Orthorhombic NiCu3Al4 from first principles

The starting structure is that of AlCu (Pm-3m), with 1/4 of the Cu replaced by Ni in one ordered arrangement.

Structure relaxed by PBEsol in the program VASP. Relaxed separately: the machine-learned potential PET-OMat-S.

Computing times, on virtual CPUs of a shared server
Method | k-points | One run
PBEsol (VASP) | 14×10×5 | 3.4 min on 1 CPU
TPSS (VASP) | 14×10×5 | 8.5 min on 4 CPUs
PET-OMat-S | n/a | under 1 s on 1 CPU
One run is the wall time to compute the 8-atom cell from scratch, at fixed geometry with those k-points, plus any analysis of its bands, orbitals and charges, which differs between methods.

The density of states is a broadened average over interpolated bands, and can be 20% or more from the value at the Fermi level itself. PBEsol: This metal's shear constants change too much with the k-mesh or smearing to give. The properties listed below are for a state with no moment on Ni. A review of the runs doubts the density of states from PBEsol (VASP) and TPSS (VASP), as the k-mesh, or the interpolation on it, may be too coarse.

The crystal is orthorhombic, Pmmm (No. 47), with a = 2.893 Å, b = 4.175 Å, c = 8.321 Å. Its sites are Al 2q (0, 0, 0.242), 1g (0, 1/2, 1/2), 1e (0, 1/2, 0); Ni 1b (1/2, 0, 0); Cu 2t (1/2, 1/2, 0.251), 1d (1/2, 0, 1/2).

At 0 K, PET-OMat-S finds no imaginary vibration in a supercell of 64 atoms.

Method | Formation energy (eV/atom) | Volume per atom (Å³) | Bulk modulus (GPa) | Density of states at E_F (states/eV per atom)
PBEsol | −0.320 | 12.56 | 142 | 0.21
PET-OMat-S | −0.307 | 12.85 | 130 | n/a

It has no band gap in PBEsol. The force field EAM has no result, as it relaxes the parent to another structure.